Computed properties of Ag4AuNiSn2 (P-4m2)

This crystal was modelled from Ag4CuNiSn2 (Pm; itself made from Ag3Sn by substitution) by replacing Cu by Au.

How was it computed?
Structure relaxed by PBEsol in the program VASP. Relaxed separately: the machine-learned potential PET-OMat-S.

Computing times, on virtual CPUs of a shared server
Method | k-points | One run
PBEsol (VASP) | 9×9×5 | 3 min on 2 CPUs
TPSS (VASP) | 9×9×5 | 4.3 min on 6 CPUs
PET-OMat-S | n/a | under 1 s on 1 CPU
One run is the wall time to compute the 8-atom cell from scratch, at fixed geometry with those k-points, plus any analysis of its bands, orbitals and charges, which differs between methods.

The density of states is a broadened average over interpolated bands, and can be 20% or more from the value at the Fermi level itself. The properties listed below are for a state with no moment on Ni.

Where are the atoms?
The crystal is tetragonal (P-4m2). Its primitive cell in POSCAR format:
Ag4AuNiSn2
1.0
4.1409 0 0.0001
0 4.1406 0
-0.0001 0 8.0507
Ni Au Ag Sn
1 1 4 2
Direct
0.25 0 0.25
0.75 0.5 0.25
0.25 0.5 0.0062
0.75 0 0.4938
0.25 0 0.75
0.75 0.5 0.75
0.75 0 0.0201
0.25 0.5 0.4799

What does the calculation predict?
Property | Method and value
Formation energy (eV/atom) | PBEsol gives −0.028, PET-OMat-S gives −0.005
Volume per atom (Å³) | PBEsol gives 17.25, PET-OMat-S gives 18.39
Bulk modulus (GPa) | PET-OMat-S gives 83
Density of states at E_F (states/eV per atom) | PBEsol gives 0.36

It has no band gap in PBEsol. With 11×11×6 k-points in place of 9×9×5, PBEsol gives a density of states at E_F of 0.32 states/eV per atom.

What is known of its stability?
At 0 K, PET-OMat-S finds no imaginary vibration in a supercell of 32 atoms.